Relaxed structures: GaAlO3

The Al and Ga atoms of GaAlO3 were arranged in different patterns on the sites that they share. All patterns used one cell of 20 atoms with 8 of these sites, and the atoms and the lattice relaxed.

GaAlO3 (R32), R32 order with 71% unlike pairs, relaxed in PBEsol (VASP):
{"group": "R32", "cell": {"a": 4.893, "c": 26.483}, "sites": [["Al", "6c", 0, 0, 0.3014], ["Al", "6c", 0, 0, 0.4481], ["Ga", "6c", 0, 0, 0.0521], ["Ga", "6c", 0, 0, 0.1974], ["O", "9d", 0, 0.3158, 0], ["O", "9e", 0, 0.2935, 0.5], ["O", "18f", 0.0127, 0.702, 0.2506]]}

GaAlO3 (R3), relaxed in PBEsol (VASP):
{"group": "R3", "cell": {"a": 4.89, "c": 26.483}, "sites": [["Al", "3a", 0, 0, 0.1557], ["Al", "3a", 0, 0, 0.408], ["Al", "3a", 0, 0, 0.8046], ["Al", "3a", 0, 0, 0.9056], ["Ga", "3a", 0, 0, 0.0536], ["Ga", "3a", 0, 0, 0.3015], ["Ga", "3a", 0, 0, 0.5514], ["Ga", "3a", 0, 0, 0.6584], ["O", "9b", 0.004, 0.6909, 0.1078], ["O", "9b", 0.0043, 0.2996, 0.3578], ["O", "9b", 0.0146, 0.6986, 0.6052], ["O", "9b", 0.0148, 0.3069, 0.8553]]}

GaAlO3 (R32), R32 order with 29% unlike pairs, relaxed in PBEsol (VASP):
{"group": "R32", "cell": {"a": 4.888, "c": 26.535}, "sites": [["Al", "6c", 0, 0, 0.1984], ["Al", "6c", 0, 0, 0.4505], ["Ga", "6c", 0, 0, 0.0547], ["Ga", "6c", 0, 0, 0.3022], ["O", "9d", 0, 0.6985, 0], ["O", "9e", 0, 0.694, 0.5], ["O", "18f", 0.0106, 0.3096, 0.2474]]}
